Relaxed structures: Pt2GeSi

Shear strain was applied to Pt2GeSi between [100] and [001]. The strain is the decrease of the right angle between them, in hundredths of a radian. Indices refer to the conventional cell of the ordered crystal (Pmc21). Only the atoms relaxed in the strained cells.

Pt2GeSi (Pmc21), +3% shear strain between [100] and [001], relaxed in PBE (VASP):
{"group": "Pc", "cell": {"a": 3.69, "b": 6.102, "c": 5.742, "beta": 91.72}, "sites": [["Ge", "2a", 0.9977, 0.339, 0.3177], ["Pt", "2a", 0.5003, 0.431, 0.9915], ["Pt", "2a", 0.9983, 0.0464, 0.0077], ["Si", "2a", 0.5037, 0.1647, 0.6831]]}

Pt2GeSi (Pmc21), +4.5% shear strain between [100] and [001], relaxed in PBE (VASP):
{"group": "Pc", "cell": {"a": 3.691, "b": 6.102, "c": 5.742, "beta": 92.58}, "sites": [["Ge", "2a", 0.9965, 0.3388, 0.3182], ["Pt", "2a", 0.5005, 0.4308, 0.9911], ["Pt", "2a", 0.9975, 0.0466, 0.0081], ["Si", "2a", 0.5056, 0.165, 0.6825]]}
